Relaxed structures: MgCu2F12

Hydrostatic pressure was applied to MgCu2F12. The atoms and the lattice relaxed at each pressure.

MgCu2F12 (P-4m2), unstable to distortion according to a learned potential, relaxed in rev-vdW-DF2 (Quantum ESPRESSO):
{"group": "P-4m2", "cell": {"a": 5.647, "c": 6.27}, "sites": [["Cu", "2g", 0, 0.5, 0.2207], ["F", "2g", 0, 0.5, 0.5007], ["F", "2g", 0, 0.5, 0.9317], ["F", "8l", 0.2084, 0.2567, 0.2076], ["Mg", "1a", 0, 0, 0]]}

MgCu2F12 (P-4m2), unstable to distortion according to a learned potential, relaxed in PBEsol+D3(BJ) (SIESTA):
{"group": "P-4m2", "cell": {"a": 5.587, "c": 6.019}, "sites": [["Cu", "2g", 0, 0.5, 0.2261], ["F", "2g", 0, 0.5, 0.5166], ["F", "2g", 0, 0.5, 0.9232], ["F", "8l", 0.2111, 0.2544, 0.2125], ["Mg", "1a", 0, 0, 0]]}

MgCu2F12 (P-4m2), at 0.5 GPa, relaxed in r2SCAN+D3(BJ) (VASP):
{"group": "P-4m2", "cell": {"a": 5.565, "c": 6.037}, "sites": [["Cu", "2g", 0, 0.5, 0.2268], ["F", "2g", 0, 0.5, 0.5148], ["F", "2g", 0, 0.5, 0.9303], ["F", "8l", 0.209, 0.256, 0.2135], ["Mg", "1a", 0, 0, 0]]}

MgCu2F12 (P-4m2), at 0.5 GPa, relaxed in rev-vdW-DF2 (Quantum ESPRESSO):
{"group": "P-4m2", "cell": {"a": 5.627, "c": 6.185}, "sites": [["Cu", "2g", 0, 0.5, 0.2239], ["F", "2g", 0, 0.5, 0.5075], ["F", "2g", 0, 0.5, 0.9312], ["F", "8l", 0.2091, 0.2562, 0.2106], ["Mg", "1a", 0, 0, 0]]}

MgCu2F12 (P-4m2), at 0.5 GPa, relaxed in PBEsol+D3(BJ) (SIESTA):
{"group": "P-4m2", "cell": {"a": 5.566, "c": 5.973}, "sites": [["Cu", "2g", 0, 0.5, 0.2288], ["F", "2g", 0, 0.5, 0.5216], ["F", "2g", 0, 0.5, 0.924], ["F", "8l", 0.2119, 0.2541, 0.2149], ["Mg", "1a", 0, 0, 0]]}

MgCu2F12 (P-4m2), at 1 GPa, relaxed in r2SCAN+D3(BJ) (VASP):
{"group": "P-4m2", "cell": {"a": 5.551, "c": 5.982}, "sites": [["Cu", "2g", 0, 0.5, 0.229], ["F", "2g", 0, 0.5, 0.5195], ["F", "2g", 0, 0.5, 0.9301], ["F", "8l", 0.2095, 0.2557, 0.2156], ["Mg", "1a", 0, 0, 0]]}

MgCu2F12 (P-4m2), at 1 GPa, relaxed in rev-vdW-DF2 (Quantum ESPRESSO):
{"group": "P-4m2", "cell": {"a": 5.61, "c": 6.124}, "sites": [["Cu", "2g", 0, 0.5, 0.2263], ["F", "2g", 0, 0.5, 0.5125], ["F", "2g", 0, 0.5, 0.9311], ["F", "8l", 0.2097, 0.2558, 0.2129], ["Mg", "1a", 0, 0, 0]]}

MgCu2F12 (P-4m2), at 1 GPa, relaxed in PBEsol+D3(BJ) (SIESTA):
{"group": "P-4m2", "cell": {"a": 5.549, "c": 5.943}, "sites": [["Cu", "2g", 0, 0.5, 0.2302], ["F", "2g", 0, 0.5, 0.5242], ["F", "2g", 0, 0.5, 0.9242], ["F", "8l", 0.2125, 0.2536, 0.2164], ["Mg", "1a", 0, 0, 0]]}

MgCu2F12 (P-4m2), at 2 GPa, relaxed in r2SCAN+D3(BJ) (VASP):
{"group": "P-4m2", "cell": {"a": 5.52, "c": 5.923}, "sites": [["Cu", "2g", 0, 0.5, 0.2313], ["F", "2g", 0, 0.5, 0.5243], ["F", "2g", 0, 0.5, 0.93], ["F", "8l", 0.2107, 0.255, 0.218], ["Mg", "1a", 0, 0, 0]]}

MgCu2F12 (P-4m2), at 2 GPa, relaxed in rev-vdW-DF2 (Quantum ESPRESSO):
{"group": "P-4m2", "cell": {"a": 5.574, "c": 6.038}, "sites": [["Cu", "2g", 0, 0.5, 0.2302], ["F", "2g", 0, 0.5, 0.5199], ["F", "2g", 0, 0.5, 0.9315], ["F", "8l", 0.211, 0.255, 0.2165], ["Mg", "1a", 0, 0, 0]]}

MgCu2F12 (P-4m2), at 2 GPa, relaxed in PBEsol+D3(BJ) (SIESTA):
{"group": "P-4m2", "cell": {"a": 5.513, "c": 5.889}, "sites": [["Cu", "2g", 0, 0.5, 0.2335], ["F", "2g", 0, 0.5, 0.5299], ["F", "2g", 0, 0.5, 0.9257], ["F", "8l", 0.2139, 0.2528, 0.2193], ["Mg", "1a", 0, 0, 0]]}
